Relaxed structures: Y3Cu

The amount of Au in Y3Cu was varied, by putting it in place of one Cu atom in cells of 32 and 16 atoms. In each cell the atoms and the lattice relaxed.

Y3Cu (P4/mmm), relaxed in mBEEF (VASP):
{"group": "P4/mmm", "cell": {"a": 3.498, "c": 9.01}, "sites": [["Cu", "1b", 0, 0, 0.5], ["Y", "1a", 0, 0, 0], ["Y", "2h", 0.5, 0.5, 0.3107]]}

Y3Cu (P4/mmm), relaxed in r2SCAN+SOC (our DFT code):
{"group": "P4/mmm", "cell": {"a": 3.488, "c": 8.954}, "sites": [["Cu", "1b", 0, 0, 0.5], ["Y", "1a", 0, 0, 0], ["Y", "2h", 0.5, 0.5, 0.3098]]}

Y3Cu (P4/mmm), relaxed in HSE06 (our DFT code):
{"group": "P4/mmm", "cell": {"a": 3.511, "c": 9.043}, "sites": [["Cu", "1b", 0, 0, 0.5], ["Y", "1a", 0, 0, 0], ["Y", "2h", 0.5, 0.5, 0.3099]]}

Au substituting for Cu in Y3Cu (P4/mmm), 12.5% Au, relaxed in r2SCAN (our DFT code):
{"group": "I4/mmm", "cell": {"a": 9.884, "c": 17.963}, "sites": [["Au", "2a", 0, 0, 0], ["Cu", "2b", 0, 0, 0.5], ["Cu", "4c", 0, 0.5, 0], ["Cu", "8h", 0.2477, 0.2477, 0.5], ["Y", "4d", 0, 0.5, 0.25], ["Y", "4e", 0, 0, 0.2498], ["Y", "8f", 0.25, 0.25, 0.25], ["Y", "16n", 0, 0.2493, 0.4049], ["Y", "16n", 0, 0.2538, 0.0961]]}

Au substituting for Cu in Y3Cu (P4/mmm), 12.5% Au, relaxed in PBEsol (our DFT code):
{"group": "I4/mmm", "cell": {"a": 9.776, "c": 17.314}, "sites": [["Au", "2a", 0, 0, 0], ["Cu", "2b", 0, 0, 0.5], ["Cu", "4c", 0, 0.5, 0], ["Cu", "8h", 0.248, 0.248, 0.5], ["Y", "4d", 0, 0.5, 0.25], ["Y", "4e", 0, 0, 0.249], ["Y", "8f", 0.25, 0.25, 0.25], ["Y", "16n", 0, 0.2491, 0.4018], ["Y", "16n", 0, 0.2541, 0.0988]]}

Au substituting for Cu in Y3Cu (P4/mmm), 12.5% Au, relaxed in r2SCAN+SOC (our DFT code):
{"group": "I4/mmm", "cell": {"a": 9.886, "c": 17.964}, "sites": [["Au", "2a", 0, 0, 0], ["Cu", "2b", 0, 0, 0.5], ["Cu", "4c", 0, 0.5, 0], ["Cu", "8h", 0.2474, 0.2474, 0.5], ["Y", "4d", 0, 0.5, 0.25], ["Y", "4e", 0, 0, 0.2498], ["Y", "8f", 0.25, 0.25, 0.25], ["Y", "16n", 0, 0.2494, 0.405], ["Y", "16n", 0, 0.2534, 0.0958]]}

Au substituting for Cu in Y3Cu (P4/mmm), 12.5% Au, relaxed in HSE06 (our DFT code):
{"group": "I4/mmm", "cell": {"a": 9.941, "c": 18.156}, "sites": [["Au", "2a", 0, 0, 0], ["Cu", "2b", 0, 0, 0.5], ["Cu", "4c", 0, 0.5, 0], ["Cu", "8h", 0.2481, 0.2481, 0.5], ["Y", "4d", 0, 0.5, 0.25], ["Y", "4e", 0, 0, 0.2502], ["Y", "8f", 0.25, 0.25, 0.25], ["Y", "16n", 0, 0.2494, 0.405], ["Y", "16n", 0, 0.253, 0.0957]]}

Au substituting for Cu in Y3Cu (P4/mmm), 25% Au, relaxed in r2SCAN (our DFT code):
{"group": "I4/mmm", "cell": {"a": 7.021, "c": 17.935}, "sites": [["Au", "2a", 0, 0, 0], ["Cu", "2b", 0, 0, 0.5], ["Cu", "4c", 0, 0.5, 0], ["Y", "4d", 0, 0.5, 0.25], ["Y", "4e", 0, 0, 0.2489], ["Y", "16m", 0.2466, 0.2466, 0.4039]]}

Au substituting for Cu in Y3Cu (P4/mmm), 25% Au, relaxed in PBEsol (our DFT code):
{"group": "I4/mmm", "cell": {"a": 6.959, "c": 17.191}, "sites": [["Au", "2a", 0, 0, 0], ["Cu", "2b", 0, 0, 0.5], ["Cu", "4c", 0, 0.5, 0], ["Y", "4d", 0, 0.5, 0.25], ["Y", "4e", 0, 0, 0.248], ["Y", "16m", 0.2463, 0.2463, 0.4009]]}

Au substituting for Cu in Y3Cu (P4/mmm), 25% Au, relaxed in mBEEF (VASP):
{"group": "I4/mmm", "cell": {"a": 7.056, "c": 18.022}, "sites": [["Au", "2a", 0, 0, 0], ["Cu", "2b", 0, 0, 0.5], ["Cu", "4c", 0, 0.5, 0], ["Y", "4d", 0, 0.5, 0.25], ["Y", "4e", 0, 0, 0.249], ["Y", "16m", 0.2474, 0.2474, 0.4049]]}

Au substituting for Cu in Y3Cu (P4/mmm), 25% Au, relaxed in r2SCAN+SOC (our DFT code):
{"group": "I4/mmm", "cell": {"a": 7.019, "c": 17.95}, "sites": [["Au", "2a", 0, 0, 0], ["Cu", "2b", 0, 0, 0.5], ["Cu", "4c", 0, 0.5, 0], ["Y", "4d", 0, 0.5, 0.25], ["Y", "4e", 0, 0, 0.2493], ["Y", "16m", 0.2471, 0.2471, 0.4043]]}

Au substituting for Cu in Y3Cu (P4/mmm), 25% Au, relaxed in HSE06 (our DFT code):
{"group": "I4/mmm", "cell": {"a": 7.057, "c": 18.148}, "sites": [["Au", "2a", 0, 0, 0], ["Cu", "2b", 0, 0, 0.5], ["Cu", "4c", 0, 0.5, 0], ["Y", "4d", 0, 0.5, 0.25], ["Y", "4e", 0, 0, 0.2496], ["Y", "16m", 0.2475, 0.2475, 0.4045]]}
